Relaxed structures: Ti3Co2Cu3

In Ti3Co2Cu3, every Cu atom was replaced by Ni, Ag or Ir. Each began in the structure of Ti3Co2Cu3, and the atoms and the lattice relaxed within its symmetry.

Ti3Co2Cu3 (P-62m), relaxed in SG4 (VASP):
{"group": "P-62m", "cell": {"a": 6.504, "c": 2.847}, "sites": [["Co", "2d", "1/3", "2/3", 0.5], ["Cu", "3g", 0, 0.224, 0.5], ["Ti", "3f", 0, 0.5813, 0]]}

Ti3Co2Ni3 (P-62m), relaxed in PBEsol (our DFT code):
{"group": "P-62m", "cell": {"a": 6.297, "c": 2.878}, "sites": [["Co", "2d", "1/3", "2/3", 0.5], ["Ni", "3g", 0, 0.2246, 0.5], ["Ti", "3f", 0, 0.5973, 0]]}

Ti3Co2Ni3 (P-62m), relaxed in SG4 (VASP):
{"group": "P-62m", "cell": {"a": 6.31, "c": 2.876}, "sites": [["Co", "2d", "1/3", "2/3", 0.5], ["Ni", "3g", 0, 0.2249, 0.5], ["Ti", "3f", 0, 0.5971, 0]]}

Ti3Co2Ni3 (P-62m), relaxed in r2SCAN+rVV10 (our DFT code):
{"group": "P-62m", "cell": {"a": 6.323, "c": 2.87}, "sites": [["Co", "2d", "1/3", "2/3", 0.5], ["Ni", "3g", 0, 0.2236, 0.5], ["Ti", "3f", 0, 0.5969, 0]]}

Ti3Co2Ag3 (P-62m), relaxed in PBEsol (our DFT code):
{"group": "P-62m", "cell": {"a": 6.879, "c": 2.857}, "sites": [["Ag", "3g", 0, 0.2302, 0.5], ["Co", "2d", "1/3", "2/3", 0.5], ["Ti", "3f", 0, 0.5735, 0]]}

Ti3Co2Ag3 (P-62m), relaxed in SG4 (VASP):
{"group": "P-62m", "cell": {"a": 6.882, "c": 2.859}, "sites": [["Ag", "3g", 0, 0.2302, 0.5], ["Co", "2d", "1/3", "2/3", 0.5], ["Ti", "3f", 0, 0.5736, 0]]}

Ti3Co2Ag3 (P-62m), relaxed in r2SCAN+rVV10 (our DFT code):
{"group": "P-62m", "cell": {"a": 6.908, "c": 2.865}, "sites": [["Ag", "3g", 0, 0.2294, 0.5], ["Co", "2d", "1/3", "2/3", 0.5], ["Ti", "3f", 0, 0.5725, 0]]}

Ti3Co2Ir3 (P-62m), relaxed in PBEsol (our DFT code):
{"group": "P-62m", "cell": {"a": 6.567, "c": 2.881}, "sites": [["Co", "2d", "1/3", "2/3", 0.5], ["Ir", "3g", 0, 0.2368, 0.5], ["Ti", "3f", 0, 0.5918, 0]]}

Ti3Co2Ir3 (P-62m), relaxed in SG4 (VASP):
{"group": "P-62m", "cell": {"a": 6.569, "c": 2.88}, "sites": [["Co", "2d", "1/3", "2/3", 0.5], ["Ir", "3g", 0, 0.2367, 0.5], ["Ti", "3f", 0, 0.592, 0]]}

Ti3Co2Ir3 (P-62m), relaxed in r2SCAN+rVV10 (our DFT code):
{"group": "P-62m", "cell": {"a": 6.576, "c": 2.894}, "sites": [["Co", "2d", "1/3", "2/3", 0.5], ["Ir", "3g", 0, 0.2371, 0.5], ["Ti", "3f", 0, 0.5911, 0]]}

Ti3Co2Ir3 (P-62m), relaxed in HSE06 (our DFT code):
{"group": "P-62m", "cell": {"a": 6.561, "c": 2.898}, "sites": [["Co", "2d", "1/3", "2/3", 0.5], ["Ir", "3g", 0, 0.2373, 0.5], ["Ti", "3f", 0, 0.5915, 0]]}

Ti3Co2Ag3 (P-62m), held on the lattice of Ti3Co2Cu3, relaxed in r2SCAN (our DFT code):
{"group": "P-62m", "cell": {"a": 6.542, "c": 2.85}, "sites": [["Ag", "3g", 0, 0.2306, 0.5], ["Co", "2d", "1/3", "2/3", 0.5], ["Ti", "3f", 0, 0.5774, 0]]}

Ti3Co2Ag3 (P-62m), held on the lattice of Ti3Co2Cu3, relaxed in PBEsol (our DFT code):
{"group": "P-62m", "cell": {"a": 6.487, "c": 2.85}, "sites": [["Ag", "3g", 0, 0.2313, 0.5], ["Co", "2d", "1/3", "2/3", 0.5], ["Ti", "3f", 0, 0.5788, 0]]}

Ti3Co2Ag3 (P-62m), held on the lattice of Ti3Co2Cu3, relaxed in SG4 (VASP):
{"group": "P-62m", "cell": {"a": 6.504, "c": 2.847}, "sites": [["Ag", "3g", 0, 0.2312, 0.5], ["Co", "2d", "1/3", "2/3", 0.5], ["Ti", "3f", 0, 0.5786, 0]]}

Ti3Co2Ag3 (P-62m), held on the lattice of Ti3Co2Cu3, relaxed in r2SCAN+rVV10 (our DFT code):
{"group": "P-62m", "cell": {"a": 6.521, "c": 2.841}, "sites": [["Ag", "3g", 0, 0.2306, 0.5], ["Co", "2d", "1/3", "2/3", 0.5], ["Ti", "3f", 0, 0.5779, 0]]}
